Relaxed structures: La5IrGa2

Films of La5IrGa2 with (010) faces were cut to different thicknesses. Each has the bulk's composition, and bare surfaces. Indices refer to the conventional cell of the ordered crystal (Pbam). The in-plane lattice was held at the bulk's, and all atoms relaxed.

La5IrGa2 (Pbam), relaxed in PBEsol:
{"group": "Pbam", "cell": {"a": 7.921, "b": 12.052, "c": 4.733}, "sites": [["Ga", "4h", 0.0746, 0.8339, 0.5], ["Ir", "2c", 0, 0.5, 0], ["La", "2a", 0, 0, 0], ["La", "4g", 0.1443, 0.2925, 0], ["La", "4h", 0.1881, 0.5736, 0.5]]}

The (010) surface of La5IrGa2 (Pbam), 6.0 Å film, relaxed in r2SCAN:
8
Lattice="4.7824 0 0 0 8.1238 0 0 0 18.0003" pbc="T T F"
La 0 5.341 6.642
Ga 2.391 7.324 7.121
La 2.391 2.424 8.237
La 0 0 9
Ir 0 4.062 9
La 2.391 5.699 9.763
Ga 2.391 0.799 10.879
La 0 2.783 11.359

The (010) surface of La5IrGa2 (Pbam), 6.0 Å film, relaxed in PBEsol:
8
Lattice="4.7334 0 0 0 7.9214 0 0 0 18.0003" pbc="T T F"
La 0 5.214 6.646
Ga 2.367 7.172 7.133
La 2.367 2.369 8.243
La 0 0 9
Ir 0 3.961 9
La 2.367 5.553 9.758
Ga 2.367 0.75 10.867
La 0 2.708 11.354

The (010) surface of La5IrGa2 (Pbam), 12.1 Å film, relaxed in r2SCAN:
16
Lattice="4.7824 0 0 0 8.1238 0 0 0 24.0255" pbc="T T F"
La 0 5.384 6.52
Ga 2.391 7.309 7.113
La 2.391 2.391 8.069
Ir 0 3.943 8.806
La 0 0.212 8.922
La 2.391 5.612 9.712
Ga 2.391 0.608 11.008
La 0 2.975 11.396
La 0 7.037 12.63
Ga 2.391 4.67 13.018
La 2.391 1.55 14.314
La 0 4.274 15.104
Ir 0 8.005 15.219
La 2.391 6.453 15.956
Ga 2.391 3.247 16.912
La 0 1.322 17.506

The (010) surface of La5IrGa2 (Pbam), 12.1 Å film, relaxed in PBEsol:
16
Lattice="4.7334 0 0 0 7.9214 0 0 0 24.0255" pbc="T T F"
La 0 5.249 6.582
Ga 2.367 7.147 7.184
La 2.367 2.341 8.126
Ir 0 3.859 8.871
La 0 0.198 8.995
La 2.367 5.458 9.759
Ga 2.367 0.607 11.025
La 0 2.866 11.44
La 0 6.827 12.585
Ga 2.367 4.567 13
La 2.367 1.497 14.266
La 0 4.158 15.031
Ir 0 7.82 15.154
La 2.367 6.302 15.9
Ga 2.367 3.187 16.841
La 0 1.288 17.443

The (010) surface of La5IrGa2 (Pbam), 18.1 Å film, relaxed in r2SCAN:
24
Lattice="4.7824 0 0 0 8.1238 0 0 0 30.0506" pbc="T T F"
La 0 5.236 6.513
Ga 2.391 7.201 7.048
La 2.391 2.299 8.107
La 0 0.082 8.783
Ir 0 3.875 8.829
La 2.391 5.532 9.723
Ga 2.391 0.527 10.931
La 0 2.842 11.382
La 0 6.938 12.524
Ga 2.391 4.627 12.976
La 2.391 1.5 14.094
Ir 0 0 15.025
La 0 4.062 15.025
La 2.391 6.623 15.957
Ga 2.391 3.497 17.075
La 0 1.186 17.526
La 0 5.281 18.669
Ga 2.391 7.597 19.119
La 2.391 2.592 20.328
Ir 0 4.249 21.221
La 0 8.042 21.267
La 2.391 5.825 21.944
Ga 2.391 0.923 23.003
La 0 2.888 23.537

The (010) surface of La5IrGa2 (Pbam), 18.1 Å film, relaxed in PBEsol:
24
Lattice="4.7334 0 0 0 7.9214 0 0 0 30.0506" pbc="T T F"
La 0 5.125 6.625
Ga 2.367 7.059 7.173
La 2.367 2.256 8.194
La 0 0.072 8.934
Ir 0 3.789 8.936
La 2.367 5.378 9.811
Ga 2.367 0.53 10.997
La 0 2.76 11.492
La 0 6.759 12.528
Ga 2.367 4.535 13.013
La 2.367 1.471 14.132
Ir 0 0 15.025
La 0 3.961 15.025
La 2.367 6.45 15.919
Ga 2.367 3.386 17.038
La 0 1.162 17.523
La 0 5.162 18.558
Ga 2.367 7.391 19.054
La 2.367 2.544 20.239
Ir 0 4.133 21.115
La 0 7.849 21.116
La 2.367 5.665 21.856
Ga 2.367 0.862 22.878
La 0 2.796 23.426
